Orthorhombic FeCo2Ga from first principles

The starting structure is that of CoFe (Pm-3m), with 1/2 of the Fe replaced by Ga in one ordered arrangement.

Method
PBEsol: plane-wave DFT (GPAW), gave the structure
SevenNet-0: machine-learned potential, relaxed for itself

Computing times, on virtual CPUs of a shared server
Method | k-points | One run
PBEsol (GPAW) | 8×8×13 | 3.7 min on 8 CPUs
r2SCAN (GPAW) | 8×8×13 | 12 min on 8 CPUs
SevenNet-0 | n/a | under 1 s on 1 CPU
One run is the wall time to compute the 8-atom cell from scratch, at fixed geometry with those k-points, plus any analysis of its bands, orbitals and charges, which differs between methods.

The density of states is a broadened average over interpolated bands, and can be 20% or more from the value at the Fermi level itself. The orbitals' densities at the program's own Fermi level add up to more than the PBEsol density of states. Two such values in three are over 10% too low, and some by half. The spins were started parallel, and another order may lie lower.

Structure
data_FeCo2Ga
_symmetry_space_group_name_H-M 'Cmmm'
_symmetry_Int_Tables_number 65
_cell_length_a 5.616
_cell_length_b 11.316
_cell_length_c 2.871
_cell_angle_alpha 90
_cell_angle_beta 90
_cell_angle_gamma 90
loop_
_atom_site_label
_atom_site_fract_x
_atom_site_fract_y
_atom_site_fract_z
Fe1 0 0.3749 0
Co1 0.2606 0 0.5
Co2 0.25 0.25 0.5
Ga1 0 0.1265 0

Properties
Property | PBEsol | SevenNet-0
Formation energy (eV/atom) | −0.186 | −0.163
Spin moment per atom (μB) | 1.26 | n/a
Volume per atom (Å³) | 11.40 | 11.79
Bulk modulus (GPa) | n/a | 171
Density of states at E_F (states/eV per atom) | 0.36 | n/a

It has no band gap in PBEsol, and the states at the Fermi level are mainly Co d and Fe d.

Experiment
A sample of this composition has been made, with a cell that fits Fm-3m (Balke et al., 2007).

Stability
At 0 K, SevenNet-0 finds it unstable, with imaginary vibration in a supercell of 16 atoms (down to 43i cm⁻¹).